Ti2NiB2 (Cmcm)

The starting structure is that of Cr2IrB2 (Cmcm), with Ir replaced by Ni, and Cr replaced by Ti.

Method
VASP relaxed the atoms and the lattice in PBE, with PBE PAW potentials (B, Ti_pv, Ni_pv), a 520 eV cutoff, Gaussian smearing of 0.1 eV and 9×9×2 k-points along the computed cell's own vectors. The spins are collinear and spin–orbit coupling is left out, so no moment has an orbital part. An atom's moment is the part within a sphere round it, so the atoms' moments needn't add up to the cell's.

Computing times, on virtual CPUs of a shared Intel Xeon server
Method | k-points | Work | Runs | Total CPU time
PBE (VASP) | 9×9×2 | 1 cell of 20 atoms, relaxed | 4 | 4.4 h
A total includes any relaxation, mostly from another method's geometry, and further runs for band edges, spin states, other properties or references, whose cells and meshes can differ.

The PBE formation energy is against the pure elements, each relaxed by the same method, and has no fitted corrections. In a test on known compounds, such values lay typically 0.05 eV per atom from measured enthalpies, and over 0.18 in one case of ten. It doesn't show whether the crystal is stable against other compounds.

Structure
The crystal is orthorhombic (Cmcm). Its 20-atom cell in fractional coordinates:
a, b, c = 5.153, 5.153, 13.24 Å; α, β, γ = 90°, 90°, 143.11°
B 0.7973 0.2027 0.877
B 0.7973 0.2027 0.623
B 0.2027 0.7973 0.123
B 0.6305 0.3695 0.8207
B 0.3695 0.6305 0.1793
B 0.6305 0.3695 0.6793
B 0.2027 0.7973 0.377
B 0.3695 0.6305 0.3207
Ti 0.8527 0.1473 0.4484
Ti 0.0092 0.9908 0.25
Ti 0.9908 0.0092 0.75
Ti 0.2693 0.7307 0.75
Ti 0.7307 0.2693 0.25
Ti 0.1473 0.8527 0.5516
Ti 0.1473 0.8527 0.9484
Ti 0.8527 0.1473 0.0516
Ni 0.438 0.562 0.9058
Ni 0.438 0.562 0.5942
Ni 0.562 0.438 0.4058
Ni 0.562 0.438 0.0942

Spin moments in μB, in the same order of atoms:
PBE: 0.00 0.00 0.00 0.00 0.00 0.00 0.00 0.00 0.00 0.00 0.00 0.00 0.00 0.00 0.00 0.00 0.00 0.00 0.00 0.00

Results
Net spin moment of the 20-atom cell: PBE gives 0.00 μB
Formation energy: PBE gives −0.697 eV/atom
Volume: PBE gives 10.55 Å³ per atom

In PBE the state given has no atom with a moment of 0.1 μB or more, and no gap or one of under 0.1 eV. Its spins started with sizes of 1.5 μB on Ni. The crystal was first relaxed from a start with parallel spins, and two other patterns of signs were then tried at that geometry. Both ended with much the same moments as the first. An order that wasn't tried may lie lower. The relaxation kept the symmetry of the atoms and their starting spins. Any distortions of under 0.02 Å were then averaged out.